Relaxed structures: YSc2In2N5

In YSc2In2N5, every In atom was replaced by Al or Ga. Each began in the structure of YSc2In2N5, and the atoms and the lattice relaxed within its symmetry.

YSc2In2N5 (Imm2), relaxed in LDA:
{"group": "Imm2", "cell": {"a": 3.244, "b": 4.615, "c": 16.114}, "sites": [["In", "2a", 0, 0, 0.1993], ["In", "2a", 0, 0, 0.9992], ["N", "2b", 0, 0.5, 0.0005], ["N", "2b", 0, 0.5, 0.192], ["N", "2b", 0, 0.5, 0.4007], ["N", "2b", 0, 0.5, 0.6007], ["N", "2b", 0, 0.5, 0.8091], ["Sc", "2a", 0, 0, 0.403], ["Sc", "2a", 0, 0, 0.5967], ["Y", "2a", 0, 0, 0.7987]]}

YSc2In2N5 (Imm2), relaxed in r2SCAN+rVV10+SOC:
{"group": "Imm2", "cell": {"a": 3.278, "b": 4.668, "c": 16.306}, "sites": [["In", "2a", 0, 0, 0.199], ["In", "2a", 0, 0, 0.9996], ["N", "2b", 0, 0.5, 0.0003], ["N", "2b", 0, 0.5, 0.1922], ["N", "2b", 0, 0.5, 0.4014], ["N", "2b", 0, 0.5, 0.6006], ["N", "2b", 0, 0.5, 0.8077], ["Sc", "2a", 0, 0, 0.4031], ["Sc", "2a", 0, 0, 0.5971], ["Y", "2a", 0, 0, 0.7989]]}

YSc2Al2N5 (Imm2), unstable to distortion according to a learned potential, relaxed in r2SCAN+rVV10+SOC:
{"group": "Imm2", "cell": {"a": 3.094, "b": 4.531, "c": 15.575}, "sites": [["Al", "2a", 0, 0, 0.0032], ["Al", "2a", 0, 0, 0.1952], ["N", "2b", 0, 0.5, 0.1928], ["N", "2b", 0, 0.5, 0.4161], ["N", "2b", 0, 0.5, 0.6006], ["N", "2b", 0, 0.5, 0.7908], ["N", "2b", 0, 0.5, 0.9985], ["Sc", "2a", 0, 0, 0.4044], ["Sc", "2a", 0, 0, 0.598], ["Y", "2a", 0, 0, 0.8002]]}

YSc2Ga2N5 (Imm2), unstable to distortion according to a learned potential, relaxed in r2SCAN+rVV10+SOC:
{"group": "Imm2", "cell": {"a": 3.151, "b": 4.574, "c": 15.73}, "sites": [["Ga", "2a", 0, 0, 0.1956], ["Ga", "2a", 0, 0, 0], ["N", "2b", 0, 0.5, 0.1926], ["N", "2b", 0, 0.5, 0.4123], ["N", "2b", 0, 0.5, 0.6024], ["N", "2b", 0, 0.5, 0.7989], ["N", "2b", 0, 0.5, 0.9991], ["Sc", "2a", 0, 0, 0.4041], ["Sc", "2a", 0, 0, 0.597], ["Y", "2a", 0, 0, 0.798]]}

YSc2Ga2N5 (Imm2), held on the lattice of YSc2In2N5, relaxed in LDA:
{"group": "Imm2", "cell": {"a": 3.244, "b": 4.615, "c": 16.114}, "sites": [["Ga", "2a", 0, 0, 0.1863], ["Ga", "2a", 0, 0, 0.99], ["N", "2b", 0, 0.5, 0.0029], ["N", "2b", 0, 0.5, 0.1936], ["N", "2b", 0, 0.5, 0.4132], ["N", "2b", 0, 0.5, 0.6105], ["N", "2b", 0, 0.5, 0.812], ["Sc", "2a", 0, 0, 0.4022], ["Sc", "2a", 0, 0, 0.5953], ["Y", "2a", 0, 0, 0.794]]}

YSc2Ga2N5 (Imm2), held on the lattice of YSc2In2N5, relaxed in r2SCAN+rVV10+SOC:
{"group": "Imm2", "cell": {"a": 3.278, "b": 4.668, "c": 16.305}, "sites": [["Ga", "2a", 0, 0, 0.1858], ["Ga", "2a", 0, 0, 0.9897], ["N", "2b", 0, 0.5, 0.0029], ["N", "2b", 0, 0.5, 0.1938], ["N", "2b", 0, 0.5, 0.4139], ["N", "2b", 0, 0.5, 0.6108], ["N", "2b", 0, 0.5, 0.8115], ["Sc", "2a", 0, 0, 0.4023], ["Sc", "2a", 0, 0, 0.5956], ["Y", "2a", 0, 0, 0.7937]]}
